Relaxed structures: NaMnPO4

Biaxial strain was applied to NaMnPO4 in the (100) plane. Positive strain is tensile. The atoms and the rest of the lattice relaxed, so that the only stress is the imposed one.

NaMnPO4 (Pnma), spin-polarized, not the ground state, relaxed in r2SCAN:
{"group": "Pnma", "cell": {"a": 10.496, "b": 6.332, "c": 4.978}, "sites": [["Mn", "4c", 0.2157, 0.25, 0.0086], ["Na", "4b", 0, 0, 0.5], ["O", "4c", 0.0328, 0.25, 0.8385], ["O", "4c", 0.1127, 0.75, 0.7544], ["O", "8d", 0.1751, 0.5568, 0.1894], ["P", "4c", 0.1064, 0.75, 0.0615]]}

NaMnPO4 (Pnma), spin-polarized, not the ground state, relaxed in PBEsol:
{"group": "Pnma", "cell": {"a": 10.447, "b": 6.338, "c": 4.983}, "sites": [["Mn", "4c", 0.2155, 0.25, 0.0065], ["Na", "4b", 0, 0, 0.5], ["O", "4c", 0.033, 0.25, 0.8419], ["O", "4c", 0.1143, 0.75, 0.7499], ["O", "8d", 0.1771, 0.5561, 0.1874], ["P", "4c", 0.1079, 0.75, 0.0584]]}

NaMnPO4 (Pnma), -0.5% biaxial strain in the (100) plane, spin-polarized, not the ground state, relaxed in r2SCAN:
{"group": "Pnma", "cell": {"a": 10.552, "b": 6.299, "c": 4.953}, "sites": [["Mn", "4c", 0.2155, 0.25, 0.0079], ["Na", "4b", 0, 0, 0.5], ["O", "4c", 0.0324, 0.25, 0.839], ["O", "4c", 0.1129, 0.75, 0.7532], ["O", "8d", 0.1745, 0.556, 0.1904], ["P", "4c", 0.1062, 0.75, 0.0615]]}

NaMnPO4 (Pnma), -0.5% biaxial strain in the (100) plane, spin-polarized, not the ground state, relaxed in PBEsol:
{"group": "Pnma", "cell": {"a": 10.502, "b": 6.306, "c": 4.958}, "sites": [["Mn", "4c", 0.2153, 0.25, 0.0059], ["Na", "4b", 0, 0, 0.5], ["O", "4c", 0.0327, 0.25, 0.8424], ["O", "4c", 0.1145, 0.75, 0.7487], ["O", "8d", 0.1765, 0.5554, 0.1885], ["P", "4c", 0.1076, 0.75, 0.0584]]}

NaMnPO4 (Pnma), -1% biaxial strain in the (100) plane, spin-polarized, not the ground state, relaxed in r2SCAN:
{"group": "Pnma", "cell": {"a": 10.608, "b": 6.267, "c": 4.929}, "sites": [["Mn", "4c", 0.2154, 0.25, 0.0071], ["Na", "4b", 0, 0, 0.5], ["O", "4c", 0.032, 0.25, 0.8397], ["O", "4c", 0.1133, 0.75, 0.7519], ["O", "8d", 0.174, 0.5552, 0.1914], ["P", "4c", 0.1059, 0.75, 0.0614]]}

NaMnPO4 (Pnma), -1% biaxial strain in the (100) plane, spin-polarized, not the ground state, relaxed in PBEsol:
{"group": "Pnma", "cell": {"a": 10.558, "b": 6.274, "c": 4.933}, "sites": [["Mn", "4c", 0.215, 0.25, 0.0053], ["Na", "4b", 0, 0, 0.5], ["O", "4c", 0.0323, 0.25, 0.843], ["O", "4c", 0.1148, 0.75, 0.7474], ["O", "8d", 0.176, 0.5546, 0.1895], ["P", "4c", 0.1073, 0.75, 0.0584]]}

NaMnPO4 (Pnma), -1.5% biaxial strain in the (100) plane, spin-polarized, not the ground state, relaxed in r2SCAN:
{"group": "Pnma", "cell": {"a": 10.665, "b": 6.236, "c": 4.904}, "sites": [["Mn", "4c", 0.2152, 0.25, 0.0061], ["Na", "4b", 0, 0, 0.5], ["O", "4c", 0.0316, 0.25, 0.8405], ["O", "4c", 0.1136, 0.75, 0.7505], ["O", "8d", 0.1734, 0.5545, 0.1923], ["P", "4c", 0.1058, 0.75, 0.0613]]}

NaMnPO4 (Pnma), -1.5% biaxial strain in the (100) plane, spin-polarized, not the ground state, relaxed in PBEsol:
{"group": "Pnma", "cell": {"a": 10.615, "b": 6.243, "c": 4.908}, "sites": [["Mn", "4c", 0.2148, 0.25, 0.0045], ["Na", "4b", 0, 0, 0.5], ["O", "4c", 0.0319, 0.25, 0.8437], ["O", "4c", 0.1151, 0.75, 0.746], ["O", "8d", 0.1754, 0.5538, 0.1904], ["P", "4c", 0.1071, 0.75, 0.0583]]}

NaMnPO4 (Pnma), -1.5% biaxial strain in the (100) plane, other dimensions held, spin-polarized, not the ground state, relaxed in r2SCAN:
{"group": "Pnma", "cell": {"a": 10.498, "b": 6.236, "c": 4.904}, "sites": [["Mn", "4c", 0.2157, 0.25, 0.0088], ["Na", "4b", 0, 0, 0.5], ["O", "4c", 0.0334, 0.25, 0.8362], ["O", "4c", 0.1118, 0.75, 0.752], ["O", "8d", 0.1743, 0.5546, 0.1928], ["P", "4c", 0.1055, 0.75, 0.0627]]}

NaMnPO4 (Pnma), -1.5% biaxial strain in the (100) plane, other dimensions held, spin-polarized, not the ground state, relaxed in PBEsol:
{"group": "Pnma", "cell": {"a": 10.447, "b": 6.243, "c": 4.908}, "sites": [["Mn", "4c", 0.2154, 0.25, 0.007], ["Na", "4b", 0, 0, 0.5], ["O", "4c", 0.0336, 0.25, 0.8391], ["O", "4c", 0.1133, 0.75, 0.7476], ["O", "8d", 0.1763, 0.5539, 0.1909], ["P", "4c", 0.1069, 0.75, 0.0597]]}
